Relaxed structures: InAl3Sb4

Hydrostatic pressure was applied to InAl3Sb4. The atoms and the lattice relaxed at each pressure.

InAl3Sb4 (P-43m), relaxed in mBEEF (VASP):
{"group": "P-43m", "cell": {"a": 6.26}, "sites": [["Al", "3d", 0, 0, 0.5], ["In", "1b", 0.5, 0.5, 0.5], ["Sb", "4e", 0.2421, 0.2421, 0.7579]]}

InAl3Sb4 (P-43m), relaxed in LDA (SIESTA):
{"group": "P-43m", "cell": {"a": 6.215}, "sites": [["Al", "3d", 0, 0, 0.5], ["In", "1b", 0.5, 0.5, 0.5], ["Sb", "4e", 0.2421, 0.2421, 0.7579]]}

InAl3Sb4 (P-43m), at 1 GPa, relaxed in r2SCAN (VASP):
{"group": "P-43m", "cell": {"a": 6.234}, "sites": [["Al", "3d", 0, 0, 0.5], ["In", "1b", 0.5, 0.5, 0.5], ["Sb", "4e", 0.2418, 0.2418, 0.7582]]}

InAl3Sb4 (P-43m), at 1 GPa, relaxed in PBEsol (VASP):
{"group": "P-43m", "cell": {"a": 6.213}, "sites": [["Al", "3d", 0, 0, 0.5], ["In", "1b", 0.5, 0.5, 0.5], ["Sb", "4e", 0.242, 0.242, 0.758]]}

InAl3Sb4 (P-43m), at 1 GPa, relaxed in mBEEF (VASP):
{"group": "P-43m", "cell": {"a": 6.224}, "sites": [["Al", "3d", 0, 0, 0.5], ["In", "1b", 0.5, 0.5, 0.5], ["Sb", "4e", 0.2421, 0.2421, 0.7579]]}

InAl3Sb4 (P-43m), at 1 GPa, relaxed in LDA (SIESTA):
{"group": "P-43m", "cell": {"a": 6.178}, "sites": [["Al", "3d", 0, 0, 0.5], ["In", "1b", 0.5, 0.5, 0.5], ["Sb", "4e", 0.242, 0.242, 0.758]]}

InAl3Sb4 (P-43m), at 2 GPa, relaxed in r2SCAN (VASP):
{"group": "P-43m", "cell": {"a": 6.199}, "sites": [["Al", "3d", 0, 0, 0.5], ["In", "1b", 0.5, 0.5, 0.5], ["Sb", "4e", 0.2417, 0.2417, 0.7583]]}

InAl3Sb4 (P-43m), at 2 GPa, relaxed in PBEsol (VASP):
{"group": "P-43m", "cell": {"a": 6.177}, "sites": [["Al", "3d", 0, 0, 0.5], ["In", "1b", 0.5, 0.5, 0.5], ["Sb", "4e", 0.2419, 0.2419, 0.7581]]}

InAl3Sb4 (P-43m), at 2 GPa, relaxed in mBEEF (VASP):
{"group": "P-43m", "cell": {"a": 6.189}, "sites": [["Al", "3d", 0, 0, 0.5], ["In", "1b", 0.5, 0.5, 0.5], ["Sb", "4e", 0.2421, 0.2421, 0.7579]]}

InAl3Sb4 (P-43m), at 2 GPa, relaxed in LDA (SIESTA):
{"group": "P-43m", "cell": {"a": 6.144}, "sites": [["Al", "3d", 0, 0, 0.5], ["In", "1b", 0.5, 0.5, 0.5], ["Sb", "4e", 0.2419, 0.2419, 0.7581]]}

InAl3Sb4 (P-43m), at 3 GPa, relaxed in r2SCAN (VASP):
{"group": "P-43m", "cell": {"a": 6.167}, "sites": [["Al", "3d", 0, 0, 0.5], ["In", "1b", 0.5, 0.5, 0.5], ["Sb", "4e", 0.2416, 0.2416, 0.7584]]}

InAl3Sb4 (P-43m), at 3 GPa, relaxed in PBEsol (VASP):
{"group": "P-43m", "cell": {"a": 6.144}, "sites": [["Al", "3d", 0, 0, 0.5], ["In", "1b", 0.5, 0.5, 0.5], ["Sb", "4e", 0.2418, 0.2418, 0.7582]]}

InAl3Sb4 (P-43m), at 3 GPa, relaxed in mBEEF (VASP):
{"group": "P-43m", "cell": {"a": 6.156}, "sites": [["Al", "3d", 0, 0, 0.5], ["In", "1b", 0.5, 0.5, 0.5], ["Sb", "4e", 0.242, 0.242, 0.758]]}

InAl3Sb4 (P-43m), at 3 GPa, relaxed in LDA (SIESTA):
{"group": "P-43m", "cell": {"a": 6.113}, "sites": [["Al", "3d", 0, 0, 0.5], ["In", "1b", 0.5, 0.5, 0.5], ["Sb", "4e", 0.2418, 0.2418, 0.7582]]}
